Relaxed structures from a DFT study of P on Cd's site in CdS (F-43m)

They can include metastable forms and reference structures, such as a clean host or a free molecule. Learned potentials proposed many of the starting structures, and made any amorphous part.

A periodic cell (Cd26PS27, charge +2, net moment 1 μB), relaxed in HSE06:
54
Lattice="-8.8163 0 8.8163 0 8.8163 8.8163 -8.8163 8.8163 0" pbc="T T T"
Cd -2.986 2.985 0.122
Cd -5.897 2.987 2.949
Cd -8.741 5.873 2.94
Cd -5.855 8.706 2.945
Cd -3.001 0.115 3.003
Cd -0.119 2.986 2.99
Cd -2.959 5.903 2.955
S -4.42 4.426 4.421
S -7.372 7.363 4.428
S -10.296 10.294 4.453
Cd -8.686 2.974 5.822
Cd -2.95 8.699 5.847
Cd -2.952 2.986 5.898
Cd -11.719 5.863 5.868
Cd -5.882 5.898 5.88
Cd -8.829 8.836 5.921
Cd -5.863 11.714 5.864
S -10.29 7.335 7.338
S -13.209 10.26 7.332
S -7.344 10.29 7.345
S -10.253 13.238 7.346
S -7.365 4.427 7.366
S -4.426 7.363 7.374
Cd -5.825 2.973 8.691
Cd -2.942 5.871 8.739
Cd -8.829 5.931 8.828
Cd -11.729 8.819 8.809
Cd -5.923 8.837 8.829
Cd -8.812 11.751 8.812
P -8.84 17.611 8.85
S -16.468 10.063 10.088
S -10.141 16.438 10.146
S -13.217 7.332 10.249
S -10.288 4.438 10.291
S -7.336 7.334 10.292
S -10.266 10.27 10.268
S -4.449 10.292 10.298
S -13.2 13.195 10.254
S -7.344 13.239 10.254
Cd -5.867 5.864 11.72
Cd -8.809 8.819 11.728
Cd -11.73 11.723 11.73
S -10.248 7.33 13.216
S -13.202 10.232 13.203
S -7.328 10.259 13.208
S -16.129 13.165 13.18
S -10.251 13.195 13.202
S -13.184 16.119 13.187
Cd -17.6 14.659 14.648
Cd -14.639 17.628 14.639
S -13.175 13.163 16.133
S -16.142 16.17 16.141
S -10.074 10.053 16.477
Cd -14.65 14.66 17.598

A periodic cell (Cd26PS27, charge +1), relaxed in HSE06:
54
Lattice="-8.8163 0 8.8163 0 8.8163 8.8163 -8.8163 8.8163 0" pbc="T T T"
Cd -2.952 2.95 0.126
Cd -8.805 5.909 2.926
Cd -5.901 8.739 2.907
Cd -3.009 0.151 3.008
Cd -5.939 3.037 2.95
Cd -0.125 2.956 2.959
S -4.429 4.452 4.427
S -7.384 7.367 4.425
S -10.323 10.333 4.488
Cd -8.722 2.92 5.877
Cd -2.959 3.037 5.938
Cd -5.897 5.909 5.896
Cd -2.905 8.728 5.899
Cd -8.84 8.85 5.912
S -10.298 7.335 7.337
S -13.22 10.276 7.325
S -7.349 10.3 7.35
S -7.373 4.414 7.376
S -4.423 7.366 7.386
S -10.247 13.296 7.355
Cd -5.879 2.922 8.732
Cd -8.836 5.926 8.834
Cd -2.926 5.909 8.806
Cd -11.75 8.829 8.805
Cd -5.915 8.849 8.837
Cd -8.816 11.788 8.812
P -8.861 17.565 8.882
S -16.503 10.104 10.138
S -13.24 7.338 10.241
S -13.206 13.166 10.243
S -7.354 13.297 10.243
S -10.307 4.459 10.308
S -7.333 7.333 10.298
S -10.262 10.274 10.263
S -4.484 10.331 10.321
S -10.254 16.448 10.259
Cd -8.805 8.827 11.746
Cd -11.739 11.715 11.742
Cd -14.678 14.658 11.721
Cd -11.786 5.943 11.777
S -16.114 13.096 13.124
S -13.119 16.083 13.123
S -10.242 7.334 13.234
S -13.194 10.192 13.202
S -7.32 10.275 13.216
S -10.237 13.164 13.212
Cd -17.522 14.646 14.615
Cd -14.572 17.598 14.57
Cd -14.662 11.703 14.667
Cd -11.719 14.656 14.68
S -15.902 16.005 15.891
S -13.118 13.095 16.121
S -10.116 10.085 16.519
Cd -14.622 14.652 17.513

A periodic cell (Cd26PS27, charge +3), relaxed in DD-RSH-CAM:
54
Lattice="-8.8163 0 8.8163 0 8.8163 8.8163 -8.8163 8.8163 0" pbc="T T T"
Cd -3.003 3.004 0.118
Cd -5.829 5.832 0.111
Cd -5.877 2.946 2.939
Cd -2.946 5.874 2.947
Cd -3 0.129 3.001
Cd -0.12 3.007 3.007
Cd -8.709 5.843 2.977
Cd -5.825 8.715 2.991
S -4.406 4.395 4.411
S -7.355 7.357 4.428
S -10.265 10.266 4.436
Cd -5.814 0.13 5.814
Cd -8.696 3.015 5.801
Cd -0.112 5.832 5.831
Cd -2.988 8.714 5.828
Cd -2.938 2.944 5.88
Cd -11.745 5.899 5.888
Cd -5.87 5.874 5.87
Cd -8.81 8.814 5.929
Cd -5.891 11.751 5.891
S -10.287 7.338 7.344
S -7.341 10.286 7.344
S -7.361 4.425 7.361
S -4.427 7.357 7.357
S -13.198 10.265 7.369
S -10.268 13.198 7.365
Cd -5.81 3.007 8.696
Cd -2.987 5.831 8.704
Cd -8.817 5.93 8.817
Cd -11.702 8.813 8.822
Cd -5.928 8.815 8.812
Cd -8.814 11.707 8.818
P -8.817 17.621 8.819
S -16.436 9.999 10.015
S -10.017 16.419 10.019
S -10.271 4.425 10.273
S -7.343 7.339 10.289
S -13.204 7.357 10.277
S -10.289 10.286 10.291
S -4.432 10.267 10.268
S -13.221 13.227 10.284
S -7.361 13.2 10.271
Cd -5.89 5.897 11.745
Cd -8.821 8.814 11.703
Cd -11.742 11.751 11.74
S -10.274 7.356 13.206
S -13.222 10.284 13.227
S -7.366 10.267 13.2
S -16.166 13.227 13.231
S -10.284 13.233 13.215
S -13.224 16.168 13.225
S -13.226 13.226 16.166
S -10.011 10.001 16.438
S -16.433 16.422 16.438

A periodic cell (Cd26PS27, charge +2, net moment 1 μB), relaxed in DD-RSH-CAM:
54
Lattice="-8.8163 0 8.8163 0 8.8163 8.8163 -8.8163 8.8163 0" pbc="T T T"
Cd -2.981 2.979 0.119
Cd -5.898 2.986 2.948
Cd -8.745 5.878 2.936
Cd -5.861 8.71 2.94
Cd -2.998 0.113 2.999
Cd -0.116 2.981 2.985
Cd -2.958 5.903 2.955
S -4.42 4.427 4.421
S -7.373 7.364 4.425
S -10.296 10.294 4.452
Cd -8.692 2.967 5.83
Cd -2.951 2.986 5.898
Cd -11.718 5.861 5.867
Cd -5.883 5.899 5.882
Cd -2.945 8.704 5.854
Cd -8.829 8.835 5.92
Cd -5.862 11.712 5.863
S -10.291 7.335 7.338
S -13.21 10.262 7.333
S -7.343 10.291 7.344
S -10.254 13.241 7.347
S -7.365 4.426 7.366
S -4.424 7.364 7.374
Cd -5.833 2.966 8.697
Cd -2.938 5.876 8.744
Cd -8.829 5.929 8.828
Cd -11.73 8.819 8.809
Cd -5.921 8.836 8.828
Cd -8.812 11.751 8.812
P -8.837 17.609 8.847
S -16.475 10.057 10.082
S -10.134 16.447 10.139
S -13.219 7.334 10.25
S -10.288 4.438 10.29
S -7.336 7.335 10.292
S -10.267 10.271 10.268
S -4.449 10.293 10.297
S -13.2 13.195 10.251
S -7.345 13.242 10.254
Cd -5.867 5.862 11.719
Cd -8.809 8.819 11.728
Cd -11.731 11.723 11.731
S -10.249 7.332 13.217
S -13.202 10.229 13.203
S -7.329 10.261 13.209
S -16.129 13.164 13.179
S -10.248 13.194 13.202
S -13.183 16.119 13.186
Cd -17.601 14.659 14.649
Cd -14.64 17.629 14.64
S -13.174 13.162 16.133
S -16.148 16.177 16.148
S -10.068 10.048 16.484
Cd -14.65 14.66 17.598

A periodic cell (Cd26PS27, charge +1), relaxed in DD-RSH-CAM:
54
Lattice="-8.8163 0 8.8163 0 8.8163 8.8163 -8.8163 8.8163 0" pbc="T T T"
Cd -2.948 2.946 0.128
Cd -8.807 5.913 2.924
Cd -5.905 8.739 2.903
Cd -3.009 0.159 3.009
Cd -5.944 3.041 2.951
Cd -0.127 2.953 2.956
S -4.43 4.455 4.428
S -7.385 7.369 4.424
S -10.324 10.337 4.492
Cd -8.728 2.908 5.889
Cd -2.96 3.04 5.942
Cd -5.899 5.909 5.897
Cd -2.9 8.729 5.904
Cd -8.841 8.849 5.913
S -10.298 7.336 7.337
S -13.222 10.279 7.325
S -7.375 4.412 7.377
S -4.422 7.367 7.387
S -7.35 10.302 7.35
S -10.245 13.303 7.356
Cd -5.89 2.911 8.738
Cd -8.835 5.925 8.834
Cd -2.924 5.913 8.808
Cd -11.752 8.829 8.804
Cd -5.916 8.848 8.838
Cd -8.816 11.789 8.812
P -8.863 17.56 8.884
S -16.518 10.093 10.134
S -13.243 7.339 10.239
S -13.207 13.164 10.239
S -7.356 13.304 10.241
S -10.243 16.474 10.249
S -10.308 4.462 10.309
S -7.334 7.333 10.299
S -10.262 10.275 10.263
S -4.489 10.335 10.322
Cd -8.804 8.827 11.747
Cd -11.74 11.714 11.743
Cd -14.678 14.655 11.719
Cd -11.787 5.945 11.778
S -16.112 13.091 13.12
S -13.111 16.08 13.116
S -10.241 7.335 13.235
S -13.192 10.188 13.201
S -7.32 10.277 13.217
S -10.232 13.161 13.213
Cd -17.515 14.644 14.612
Cd -14.566 17.595 14.564
Cd -14.66 11.699 14.665
Cd -11.717 14.653 14.68
S -15.901 16.01 15.889
S -13.114 13.09 16.119
S -10.112 10.075 16.531
Cd -14.619 14.651 17.506
